Relaxed structures: Hf4S3Se3Te2

One point defect at a time was put into Hf4S3Se3Te2: Se-on-S antisite (site 1 of 3); S vacancy (site 3 of 3); Te-on-Se antisite (site 2 of 3). The perfect cell has 24 atoms. Its lattice was held, and the atoms relaxed.

Hf4S3Se3Te2 (P1), relaxed in r2SCAN+D3(BJ):
24
Lattice="0 7.5062 0 1.561 3.7531 -6.3068 -13.0445 -1.8765 -0.0508" pbc="T T T"
S -6.461 3.753 -6.194
S -6.461 7.506 -6.194
Te -9.963 3.752 -4.821
Hf -5.398 5.63 -4.789
Te -9.963 7.505 -4.821
Hf -5.398 9.383 -4.789
Te -0.716 3.752 -4.605
Te -0.716 7.505 -4.605
S -4.311 3.753 -3.421
S -4.311 7.506 -3.421
Hf -12.242 0.002 -3.106
Hf -12.242 3.755 -3.106
S -7.259 1.877 -3.026
S -7.259 5.63 -3.026
Se -10.988 1.876 -1.743
Hf -6.182 3.753 -1.67
Se -10.988 5.629 -1.743
Hf -6.182 7.506 -1.67
Se -1.25 1.876 -1.377
Se -1.25 5.629 -1.377
Se -4.913 1.877 -0.226
Se -4.913 5.63 -0.226
Hf 0.002 3.754 -0.013
Hf 0.002 7.507 -0.013

Hf4S3Se3Te2 (started in P1), relaxed in rVV10 (doubtful: it relaxed to a cell whose proportions differ from the given one's by over 8%):
{"group": "Cm", "cell": {"a": 26.037, "b": 3.789, "c": 6.56, "beta": 103.72}, "sites": [["Hf", "2a", 0.0022, 0.5, 0.5161], ["Hf", "2a", 0.2471, 0.5, 0.7388], ["Hf", "2a", 0.2479, 0, 0.2446], ["Hf", "2a", 0.4996, 0.5, 0.9975], ["S", "2a", 0.1922, 0, 0.5243], ["S", "2a", 0.1929, 0.5, 0.0222], ["S", "2a", 0.3034, 0.5, 0.4611], ["Se", "2a", 0.0645, 0, 0.7325], ["Se", "2a", 0.3111, 0, 0.9676], ["Se", "2a", 0.4374, 0, 0.7812], ["Te", "2a", 0.0742, 0.5, 0.2429], ["Te", "2a", 0.4275, 0.5, 0.2712]]}

A neutral Se-on-S antisite (site 1 of 3) in Hf4S3Se3Te2 (P1), 24-atom cell, relaxed in r2SCAN+D3(BJ):
24
Lattice="0 7.5062 0 1.561 3.7531 -6.3068 -13.0445 -1.8765 -0.0508" pbc="T T T"
Se -6.611 3.754 -6.252
Hf 1.554 3.753 -6.306
Hf 1.554 7.505 -6.306
S -6.436 7.507 -6.204
Te -9.981 3.752 -4.801
Hf -5.371 5.644 -4.79
Te -9.968 7.506 -4.807
Hf -5.371 9.37 -4.79
Te -0.726 3.75 -4.592
Te -0.726 7.508 -4.592
S -4.293 3.754 -3.44
S -4.273 7.507 -3.431
Hf -12.25 -0.001 -3.092
Hf -12.261 3.752 -3.089
S -7.233 1.877 -3.036
S -7.233 5.631 -3.036
Se -11 1.879 -1.731
Hf -6.162 3.754 -1.68
Se -11 5.626 -1.731
Hf -6.139 7.507 -1.698
Se -1.258 1.876 -1.364
Se -1.264 5.629 -1.361
Se -4.895 1.873 -0.234
Se -4.896 5.634 -0.234

A neutral Se-on-S antisite (site 1 of 3) in Hf4S3Se3Te2 (P1), 24-atom cell, relaxed in rVV10 (doubtful: it relaxed to a cell whose proportions differ from the given one's by over 8%):
24
Lattice="0 7.5771 0 1.5693 3.7885 -6.3692 -13.0186 -1.8943 -0.0277" pbc="T T T"
Se -6.622 3.79 -6.309
S -6.437 7.578 -6.255
Te -9.919 3.788 -4.822
Hf -5.35 5.697 -4.825
Te -9.902 7.576 -4.83
Hf -5.351 9.459 -4.825
Te -0.753 3.785 -4.633
Te -0.753 7.579 -4.634
S -4.256 3.789 -3.463
S -4.232 7.578 -3.455
Hf -12.211 -0.001 -3.097
S -7.24 1.894 -3.057
Hf -12.227 3.788 -3.091
S -7.24 5.684 -3.057
Se -10.933 1.897 -1.716
Hf -6.156 3.789 -1.688
Se -10.934 5.678 -1.716
Hf -6.124 7.578 -1.707
Se -1.294 1.894 -1.382
Se -1.302 5.682 -1.38
Se -4.849 1.891 -0.225
Se -4.85 5.687 -0.225
Hf -0.014 0.001 0
Hf -0.013 3.786 0

A neutral S vacancy (site 3 of 3) in Hf4S3Se3Te2 (P1), 24-atom cell, relaxed in r2SCAN+D3(BJ):
23
Lattice="0 7.5062 0 1.561 3.7531 -6.3068 -13.0445 -1.8765 -0.0508" pbc="T T T"
Hf 1.54 3.753 -6.278
Hf -11.49 5.63 -6.323
S -6.418 3.753 -6.242
S -6.461 7.506 -6.249
Hf -5.43 5.646 -4.858
Hf -5.429 9.365 -4.858
Te -9.976 3.752 -4.777
Te -9.975 7.508 -4.776
Te -0.722 7.506 -4.564
Te -0.747 3.754 -4.545
S -4.288 7.506 -3.493
Hf -12.255 0.002 -3.06
S -7.212 1.87 -3.069
Hf -12.253 3.751 -3.062
S -7.213 5.636 -3.069
Se -10.994 1.876 -1.702
Hf -6.222 3.753 -1.711
Se -11.005 5.631 -1.692
Hf -6.133 7.506 -1.705
Se -1.262 1.878 -1.332
Se -1.262 5.629 -1.331
Se -4.896 1.897 -0.267
Se -4.896 5.609 -0.268

A neutral S vacancy (site 3 of 3) in Hf4S3Se3Te2 (P1), 24-atom cell, relaxed in rVV10 (doubtful: it relaxed to a cell whose proportions differ from the given one's by over 8%):
23
Lattice="0 7.5771 0 1.5693 3.7885 -6.3692 -13.0186 -1.8943 -0.0277" pbc="T T T"
S -6.405 3.789 -6.264
Hf 1.54 3.788 -6.345
S -6.486 7.578 -6.302
Hf 1.558 7.577 -6.338
Hf -5.416 5.741 -4.917
Hf -5.415 9.414 -4.917
Te -9.911 3.786 -4.804
Te -9.911 7.578 -4.801
Te -0.777 3.788 -4.587
Te -0.749 7.576 -4.608
S -4.246 7.577 -3.511
Hf -12.219 0.002 -3.065
S -7.201 1.908 -3.095
Hf -12.215 3.785 -3.069
S -7.202 5.67 -3.095
Se -10.925 1.892 -1.689
Hf -6.227 3.789 -1.679
Se -10.937 5.684 -1.678
Hf -6.11 7.578 -1.707
Se -1.299 1.895 -1.353
Se -1.298 5.681 -1.352
Se -4.848 1.916 -0.256
Se -4.848 5.662 -0.256

A neutral Te-on-Se antisite (site 2 of 3) in Hf4S3Se3Te2 (P1), 24-atom cell, relaxed in r2SCAN+D3(BJ):
24
Lattice="0 7.5062 0 1.561 3.7531 -6.3068 -13.0445 -1.8765 -0.0508" pbc="T T T"
S -6.477 3.751 -6.172
S -6.478 7.51 -6.173
Hf -5.41 1.878 -4.769
Te -9.936 3.752 -4.84
Hf -5.423 5.63 -4.766
Te -9.908 7.506 -4.842
Te -0.676 3.76 -4.621
Te -0.676 7.498 -4.621
S -4.329 3.757 -3.4
S -4.328 7.504 -3.4
Hf -12.18 -0.001 -3.124
Hf -12.205 3.752 -3.13
S -7.273 1.877 -3.006
S -7.282 5.631 -3.002
Se -10.956 1.867 -1.756
Se -10.956 5.637 -1.756
Hf -6.2 3.755 -1.649
Hf -6.199 7.507 -1.648
Te -1.488 1.876 -1.486
Se -1.212 5.629 -1.394
Se -4.942 1.878 -0.198
Se -4.925 5.63 -0.206
Hf -12.997 1.905 -0.063
Hf -12.998 5.599 -0.064

A neutral Te-on-Se antisite (site 2 of 3) in Hf4S3Se3Te2 (P1), 24-atom cell, relaxed in rVV10 (doubtful: it relaxed to a cell whose proportions differ from the given one's by over 8%):
24
Lattice="0 7.5771 0 1.5693 3.7885 -6.3692 -13.0186 -1.8943 -0.0277" pbc="T T T"
S -6.478 3.786 -6.221
S -6.479 7.582 -6.222
Te -9.872 3.787 -4.864
Te -9.84 7.577 -4.87
Hf -5.39 1.896 -4.804
Hf -5.405 5.683 -4.799
Te -0.705 3.796 -4.667
Te -0.704 7.568 -4.667
S -4.291 3.793 -3.42
S -4.291 7.574 -3.42
Hf -12.14 -0.001 -3.121
Hf -12.169 3.788 -3.14
S -7.282 1.895 -3.026
S -7.292 5.684 -3.021
Se -10.885 1.885 -1.744
Hf -6.193 3.79 -1.655
Se -10.886 5.69 -1.744
Hf -6.192 7.577 -1.654
Te -1.522 1.894 -1.513
Se -1.253 5.682 -1.414
Se -4.899 1.896 -0.185
Se -4.878 5.683 -0.196
Hf -12.976 1.927 -0.042
Hf -12.976 5.648 -0.041
